Relaxed structures: Li4Mg2SiSn

In Li4Mg2SiSn, one Sn atom in 4 was replaced by As, Sb or Bi. All runs used one cell of 32 atoms, in which the atoms and the lattice relaxed.

As substituting for Sn in Li4Mg2SiSn (Cmm2), 1 in 4, relaxed in PBEsol (VASP):
32
Lattice="0 -9.0992 0.0016 -9.0956 0 0 -4.5478 -4.5485 -6.5854" pbc="T T T"
Sn -9.096 -11.386 -4.923
Sn -4.548 -11.348 -4.874
Sn -9.096 -6.805 -4.892
As -4.548 -6.806 -4.939
Li -11.389 -9.18 -4.797
Li -6.802 -9.18 -4.797
Li -11.211 -4.479 -4.803
Li -6.98 -4.479 -4.803
Li -4.548 -9.003 -3.332
Li -9.096 -4.565 -3.292
Li -6.775 -6.831 -3.226
Li -2.32 -6.831 -3.226
Mg -4.548 -4.604 -3.175
Li -6.81 -2.281 -3.185
Li -2.286 -2.281 -3.185
Mg -9.096 -9.086 -3.126
Li -9.096 -2.565 -1.871
Li -9.096 -6.533 -1.803
Li -4.548 -1.963 -1.807
Si -6.753 -9.108 -1.661
Si -2.342 -9.108 -1.661
Si -6.893 -4.553 -1.682
Si -2.203 -4.553 -1.682
Li -4.548 -7.125 -1.615
Mg -9.096 -9.118 -0.089
Mg -6.86 -6.821 -0.116
Mg -2.235 -6.821 -0.116
Mg -4.548 -4.522 -0.139
Mg -6.853 -2.286 -0.085
Mg -2.242 -2.286 -0.085
Li -9.096 -4.518 -0.005
Li -4.548 -0.044 -0.009

Sb substituting for Sn in Li4Mg2SiSn (Cmm2), 1 in 4, relaxed in PBEsol (VASP):
32
Lattice="0 -9.1367 0.0057 -9.1279 0 0 -4.5639 -4.5643 -6.6682" pbc="T T T"
Sn -9.128 -11.437 -4.97
Sb -4.564 -6.857 -4.959
Sn -9.128 -6.83 -4.955
Sn -4.564 -11.41 -4.945
Li -11.458 -9.176 -4.868
Li -6.797 -9.176 -4.868
Li -11.297 -4.535 -4.862
Li -6.958 -4.535 -4.862
Li -4.564 -9.12 -3.326
Li -9.128 -4.575 -3.346
Mg -9.128 -9.132 -3.185
Li -6.859 -6.859 -3.205
Li -2.269 -6.859 -3.205
Li -6.843 -2.287 -3.242
Li -2.285 -2.287 -3.242
Mg -4.564 -4.53 -3.127
Li -9.128 -2.581 -1.862
Li -9.128 -6.548 -1.816
Li -4.564 -1.944 -1.831
Si -6.778 -9.141 -1.687
Si -2.35 -9.141 -1.687
Li -4.564 -7.146 -1.699
Si -6.922 -4.578 -1.687
Si -2.206 -4.578 -1.687
Mg -9.128 -9.1 -0.16
Mg -6.807 -2.29 -0.15
Mg -2.321 -2.29 -0.15
Mg -6.863 -6.855 -0.101
Mg -2.265 -6.855 -0.101
Mg -4.564 -4.561 -0.111
Li -9.128 -4.59 -0.036
Li -4.564 -0.018 0

Bi substituting for Sn in Li4Mg2SiSn (Cmm2), 1 in 4, relaxed in PBEsol (VASP):
32
Lattice="0 -9.164 0.0082 -9.1548 0 0 -4.5774 -4.5762 -6.6821" pbc="T T T"
Sn -9.155 -11.471 -4.984
Sn -4.577 -11.439 -4.952
Bi -4.577 -6.88 -4.972
Sn -9.155 -6.845 -4.961
Li -11.494 -9.204 -4.879
Li -6.816 -9.204 -4.879
Li -11.338 -4.558 -4.87
Li -6.972 -4.558 -4.87
Li -9.155 -4.577 -3.351
Li -4.577 -9.162 -3.316
Li -6.867 -2.296 -3.255
Li -2.288 -2.296 -3.255
Mg -9.155 -9.158 -3.199
Li -6.899 -6.881 -3.194
Li -2.256 -6.881 -3.194
Mg -4.577 -4.52 -3.117
Li -9.155 -6.562 -1.826
Li -9.155 -2.578 -1.839
Li -4.577 -1.944 -1.843
Si -6.799 -9.169 -1.694
Si -2.355 -9.169 -1.694
Li -4.577 -7.158 -1.697
Si -6.939 -4.595 -1.686
Si -2.216 -4.595 -1.686
Mg -9.155 -9.106 -0.173
Mg -6.801 -2.296 -0.165
Mg -2.353 -2.296 -0.165
Mg -6.886 -6.879 -0.096
Mg -2.269 -6.879 -0.096
Li -9.155 -4.628 -0.05
Mg -4.577 -4.571 -0.102
Li -4.577 -0.018 0
